Relaxed structures: SrAu2Se4

One point defect at a time was put into SrAu2Se4: Au vacancy; Se-on-Au antisite; H interstitial. The perfect cell has 28 atoms. Its lattice was held, and the atoms relaxed.

SrAu2Se4 (I41/a), relaxed in LDA (VASP):
{"group": "I4_1/a", "origin": 2, "cell": {"a": 7.385, "c": 12.52}, "sites": [["Au", "8c", 0, 0, 0], ["Se", "16f", 0.1444, 0.4598, 0.823], ["Sr", "4b", 0, 0.25, 0.625]]}

A neutral Au vacancy in SrAu2Se4 (I41/a), 28-atom cell, relaxed in LDA (VASP):
27
Lattice="3.6923 3.6923 -6.2599 3.6923 3.6923 6.2599 7.3846 -7.3846 0" pbc="T T T"
Au 7.385 -1.846 -4.695
Au 7.507 1.753 -4.667
Se 9.551 -2.541 -3.787
Se 5.343 2.423 -3.704
Se 6.182 -1.512 -2.524
Se 8.598 1.457 -2.464
Au 5.538 -3.692 -1.565
Au 9.287 -3.668 -1.595
Au 5.538 3.692 -1.565
Au 9.174 3.668 -1.535
Se 4.352 1.644 -0.781
Se 9.863 -1.457 -0.666
Se 2.715 -1.607 -0.618
Se 12.279 1.512 -0.606
Sr 7.199 0.055 -0.068
Sr 0.227 0.092 0.115
Se 2.475 2.441 0.485
Se 5.734 4.962 0.574
Se 5.98 -2.681 0.667
Se 8.91 2.541 0.657
Au 10.954 -1.753 1.538
Se 8.789 -1.011 2.463
Se 4.91 1.252 2.645
Sr 7.158 3.6 3.015
Sr 7.571 -3.748 3.198
Se 12.054 -2.085 3.748
Se 3.032 2.049 3.91

A neutral Se-on-Au antisite in SrAu2Se4 (I41/a), 28-atom cell, spin-polarized, relaxed in LDA (VASP):
28
Lattice="3.6923 3.6923 -6.2599 3.6923 3.6923 6.2599 7.3846 -7.3846 0" pbc="T T T"
Au 7.385 -1.846 -4.695
Au 7.389 1.815 -4.673
Se 9.536 -2.607 -3.793
Se 5.246 2.609 -3.776
Se 6.323 -1.55 -2.475
Se 8.476 1.52 -2.472
Au 5.538 -3.692 -1.565
Au 9.199 -3.658 -1.582
Au 5.538 3.692 -1.565
Au 9.262 3.658 -1.548
Se 9.985 -1.52 -0.658
Se 4.795 1.519 -0.716
Se 12.138 1.55 -0.655
Se 2.625 -1.574 -0.624
Sr 7.394 -7.371 0
Sr 7.369 0.002 0.002
Se 8.836 -4.708 0.608
Se 5.831 4.776 0.646
Se 5.836 -2.641 0.656
Se 8.925 2.607 0.663
Au 11.073 -1.815 1.543
Se 3.692 1.846 1.565
Se 8.933 -1.051 2.474
Se 5.933 1.015 2.522
Sr 7.401 -3.694 3.128
Sr 7.376 3.678 3.13
Se 12.144 -2.118 3.754
Se 2.589 2.173 3.846

A neutral H interstitial in SrAu2Se4 (I41/a), 28-atom cell, relaxed in LDA (VASP):
29
Lattice="3.6923 3.6923 -6.2599 3.6923 3.6923 6.2599 7.3846 -7.3846 0" pbc="T T T"
Au 7.443 1.781 -4.691
H 5.424 3.981 -4.496
Se 9.488 -2.688 -3.758
Se 5.328 2.651 -3.737
Sr 11.058 -0.076 -3.118
Se 8.504 1.501 -2.452
Se 6.301 -1.576 -2.444
Au 9.2 -3.785 -1.545
Au 5.594 3.676 -1.495
Au 9.215 3.669 -1.522
Se 12.045 1.529 -0.657
Se 2.554 -1.552 -0.592
Se 10.019 -1.646 -0.647
Se 4.828 1.492 -0.629
Sr 7.442 -0.04 0.015
Sr 14.598 -0.037 -0.048
Se 5.877 -2.675 0.645
Se 8.937 -4.871 0.682
Se 8.895 2.639 0.718
Se 5.844 4.703 0.739
Au 11.051 -1.922 1.591
Au 3.746 1.826 1.584
Au 11.04 1.82 1.592
Se 8.905 -1.135 2.489
Se 5.871 0.991 2.499
Sr 7.322 3.594 3.205
Se 12.107 -2.231 3.81
Se 2.621 2.128 3.783
Au 9.212 -0.044 4.698
